Tetragonal Sr2Mo4SiGe3C2 from first principles

Sr2Mo4SiGe3C2 was built from SrMo2Si2C (P4/mmm) by replacing 75% of the Si by Ge in an ordered pattern.

Structure relaxed by r2SCAN in our DFT code. Also run on that structure: vdW-DF-cx (VASP). Relaxed separately: PBEsol (our DFT code) and the machine-learned potential MACE-MPA-0.

Computing times, on virtual CPUs of a shared Intel Xeon server
Method | k-points | One run
r2SCAN (our DFT code) | 6×6×6 | 2.6 min on 1 CPU
PBEsol (our DFT code) | 6×6×6 | 82 s on 1 CPU
vdW-DF-cx (VASP) | 6×6×6 | not given
r2SCAN+SOC (our DFT code) | 6×6×6 | 2.6 min on 2 CPUs
MACE-MPA-0 | n/a | under 1 s on 1 CPU
One run is the wall time to compute the 12-atom cell from scratch, at fixed geometry with those k-points, plus any analysis of its bands, orbitals and charges, which differs between methods.

The formation energy's elemental references include diamond-cubic C. The density of states is a broadened average over interpolated bands, and can be 20% or more from the value at the Fermi level itself.

Property | r2SCAN | PBEsol | MACE-MPA-0 | vdW-DF-cx
Formation energy (eV/atom) | −0.312 | −0.315 | −0.263 | n/a
Volume per atom (Å³) | 17.05 | 16.67 | 17.18 | n/a
Bulk modulus (GPa) | n/a | 146 | 128 | n/a
Density of states within 0.4 eV of E_F (states/eV per atom) | 0.44 | 0.48 | n/a | 0.49
Shear modulus (GPa) | n/a | 94 | 59 | n/a
Debye temperature from elasticity (K) | n/a | 478 | 383 | n/a

It has no band gap in r2SCAN, and the states at the Fermi level are mainly Mo d.

At 0 K, r2SCAN finds no imaginary vibration at the zone centre.

The crystal is tetragonal (I4mm). Its primitive cell in fractional coordinates:
a, b, c = 5.965, 5.965, 7.132 Å; α, β, γ = 114.72°, 114.72°, 90°
C 0.2481 0.2481 0.4962
C 0.7481 0.7481 0.4962
Ge 0.1072 0.6072 0.2143
Ge 0.6126 0.1126 0.2253
Ge 0.3902 0.8902 0.7804
Si 0.8835 0.3835 0.767
Sr 0.0007 0.0007 0.0014
Sr 0.5007 0.5007 0.0014
Mo 0.5032 0.0032 0.5044
Mo 0.0013 0.5013 0.5044
Mo 0.0013 0.0032 0.5044
Mo 0.5032 0.5013 0.5044